Relaxed structures: Ta3VC4

Biaxial strain was applied to Ta3VC4 in the (001) plane. Positive strain is tensile. Indices refer to the conventional cell of the ordered crystal (P21/m). On the cubic axes of the simpler crystal in which V and Ta aren't told apart, (001) is of the type {111}. The atoms and the rest of the lattice relaxed, so that the only stress is the imposed one.

Ta3VC4 (P21/m), -2% biaxial strain in the (001) plane, relaxed in PBEsol (VASP):
{"group": "P2_1/m", "cell": {"a": 5.252, "b": 3.036, "c": 10.387, "beta": 99.5}, "sites": [["C", "2e", 0.0036, 0.75, 0.7419], ["C", "2e", 0.238, 0.75, 0.5032], ["C", "2e", 0.2489, 0.25, 0.0007], ["C", "2e", 0.4937, 0.25, 0.7439], ["Ta", "2e", 0.1235, 0.75, 0.1281], ["Ta", "2e", 0.3723, 0.25, 0.3786], ["Ta", "2e", 0.3729, 0.75, 0.8713], ["V", "2e", 0.1213, 0.25, 0.6201]]}

Ta3VC4 (P21/m), -1% biaxial strain in the (001) plane, relaxed in PBEsol (VASP):
{"group": "P2_1/m", "cell": {"a": 5.305, "b": 3.067, "c": 10.315, "beta": 99.65}, "sites": [["C", "2e", 0.0034, 0.75, 0.7422], ["C", "2e", 0.2386, 0.75, 0.5031], ["C", "2e", 0.2492, 0.25, 0.0007], ["C", "2e", 0.4942, 0.25, 0.7441], ["Ta", "2e", 0.1226, 0.75, 0.1276], ["Ta", "2e", 0.3723, 0.25, 0.3785], ["Ta", "2e", 0.3731, 0.75, 0.8713], ["V", "2e", 0.1195, 0.25, 0.6189]]}

Ta3VC4 (P21/m), +1% biaxial strain in the (001) plane, relaxed in PBEsol (VASP):
{"group": "P2_1/m", "cell": {"a": 5.413, "b": 3.129, "c": 10.182, "beta": 99.94}, "sites": [["C", "2e", 0.003, 0.75, 0.7428], ["C", "2e", 0.2396, 0.75, 0.503], ["C", "2e", 0.2498, 0.25, 0.0006], ["C", "2e", 0.4952, 0.25, 0.7446], ["Ta", "2e", 0.1209, 0.75, 0.1265], ["Ta", "2e", 0.3716, 0.25, 0.3785], ["Ta", "2e", 0.3732, 0.75, 0.8713], ["V", "2e", 0.1163, 0.25, 0.6165]]}

Ta3VC4 (P21/m), +2% biaxial strain in the (001) plane, relaxed in PBEsol (VASP):
{"group": "P2_1/m", "cell": {"a": 5.466, "b": 3.16, "c": 10.117, "beta": 100.09}, "sites": [["C", "2e", 0.0028, 0.75, 0.7431], ["C", "2e", 0.2397, 0.75, 0.503], ["C", "2e", 0.2502, 0.25, 0.0006], ["C", "2e", 0.4957, 0.25, 0.7447], ["Ta", "2e", 0.1206, 0.75, 0.1262], ["Ta", "2e", 0.3706, 0.25, 0.3783], ["Ta", "2e", 0.3728, 0.75, 0.8709], ["V", "2e", 0.1152, 0.25, 0.616]]}

Ta3VC4 (P21/m), +2% biaxial strain in the (001) plane, other dimensions held, relaxed in PBEsol (VASP):
{"group": "P2_1/m", "cell": {"a": 5.466, "b": 3.16, "c": 10.254, "beta": 99.98}, "sites": [["C", "2e", 0.0025, 0.75, 0.7434], ["C", "2e", 0.2404, 0.75, 0.5026], ["C", "2e", 0.2499, 0.25, 0.0006], ["C", "2e", 0.4961, 0.25, 0.745], ["Ta", "2e", 0.1205, 0.75, 0.1258], ["Ta", "2e", 0.3711, 0.25, 0.3782], ["Ta", "2e", 0.3731, 0.75, 0.8713], ["V", "2e", 0.1155, 0.25, 0.6154]]}
